Relaxed structures: GaAlTe2

In a sheet of strained GaAlTe2, one Ga atom in 9 was replaced by Si or Zn. All runs used one cell of 36 atoms, in which the atoms relaxed at a fixed lattice.

A sheet of GaAlTe2, under -0.8% of biaxial strain in its plane, relaxed in PBEsol (GPAW):
36
Lattice="12.0412 0 0 -6.0206 10.428 0 0 0 18.0615" pbc="T T F"
Te 2.007 1.159 6.48
Te 6.021 1.159 6.48
Te 10.034 1.159 6.48
Te 0 4.635 6.48
Te 4.014 4.635 6.48
Te 8.027 4.635 6.48
Te -2.007 8.111 6.48
Te 2.007 8.111 6.48
Te 6.021 8.111 6.48
Al 0 0 7.782
Al 4.014 0 7.782
Al 8.027 0 7.782
Al -2.007 3.476 7.782
Al 2.007 3.476 7.782
Al 6.021 3.476 7.782
Al -4.014 6.952 7.782
Al 0 6.952 7.782
Al 4.014 6.952 7.782
Ga 0 0 10.271
Ga 4.014 0 10.271
Ga 8.027 0 10.271
Ga -2.007 3.476 10.271
Ga 2.007 3.476 10.271
Ga 6.021 3.476 10.271
Ga -4.014 6.952 10.271
Ga 0 6.952 10.271
Ga 4.014 6.952 10.271
Te 2.007 1.159 11.571
Te 6.021 1.159 11.571
Te 10.034 1.159 11.571
Te 0 4.635 11.571
Te 4.014 4.635 11.571
Te 8.027 4.635 11.571
Te -2.007 8.111 11.571
Te 2.007 8.111 11.571
Te 6.021 8.111 11.571

Si substituting for Ga in a sheet of GaAlTe2, under -0.8% of biaxial strain in its plane, 1 in 9, spin-polarized, relaxed in PBEsol (GPAW):
36
Lattice="12.0412 0 0 -6.0206 10.428 0 0 0 18.0615" pbc="T T F"
Te 0 4.643 6.448
Te -2 8.106 6.448
Te 2 8.106 6.448
Te 6.021 1.165 6.457
Te 4.019 4.631 6.457
Te 8.022 4.631 6.457
Te 1.988 1.148 6.551
Te 10.053 1.148 6.551
Te 6.021 8.132 6.551
Al -2.002 3.506 7.774
Al 2.002 3.506 7.774
Al 6.021 3.476 7.779
Al -3.986 6.941 7.774
Al 3.986 6.941 7.774
Al 0 6.952 7.772
Al -1.983 10.409 7.774
Al 1.983 10.409 7.774
Al 0 0 7.874
Ga -2 3.532 10.257
Ga 2 3.532 10.257
Ga 6.021 3.476 10.271
Ga -3.961 6.93 10.257
Ga 3.961 6.93 10.257
Ga 0 6.952 10.271
Ga -1.962 10.393 10.257
Ga 1.962 10.393 10.257
Si 0 0 10.354
Te 2.001 1.155 11.496
Te 10.04 1.155 11.496
Te 6.021 8.117 11.496
Te 6.021 1.169 11.594
Te 0 4.648 11.596
Te 4.022 4.63 11.594
Te 8.019 4.63 11.594
Te -1.996 8.104 11.596
Te 1.996 8.104 11.596

Zn substituting for Ga in a sheet of GaAlTe2, under -0.8% of biaxial strain in its plane, 1 in 9, spin-polarized, relaxed in PBEsol (GPAW):
36
Lattice="12.0412 0 0 -6.0206 10.428 0 0 0 18.0615" pbc="T T F"
Te 6.021 1.173 6.431
Te 4.026 4.627 6.431
Te 8.015 4.627 6.431
Te 0 4.638 6.46
Te -2.004 8.109 6.46
Te 2.004 8.109 6.46
Te 1.992 1.15 6.584
Te 10.049 1.15 6.584
Te 6.021 8.128 6.584
Al -2.021 3.518 7.775
Al 2.021 3.518 7.775
Al 6.021 3.476 7.769
Al -3.984 6.919 7.775
Al 3.984 6.919 7.775
Al 0 6.952 7.767
Al -1.963 10.419 7.775
Al 1.963 10.419 7.775
Al 0 0 7.937
Ga -2.025 3.516 10.262
Ga 2.025 3.516 10.262
Ga 6.021 3.476 10.267
Ga -3.988 6.916 10.262
Ga 3.988 6.916 10.262
Ga 0 6.952 10.258
Ga -1.963 10.424 10.262
Ga 1.963 10.424 10.262
Zn 0 0 10.433
Te 2.048 1.182 11.47
Te 9.993 1.182 11.47
Te 6.021 8.063 11.47
Te 6.021 1.169 11.59
Te 0 4.64 11.559
Te 4.023 4.629 11.59
Te 8.018 4.629 11.59
Te -2.003 8.108 11.559
Te 2.003 8.108 11.559
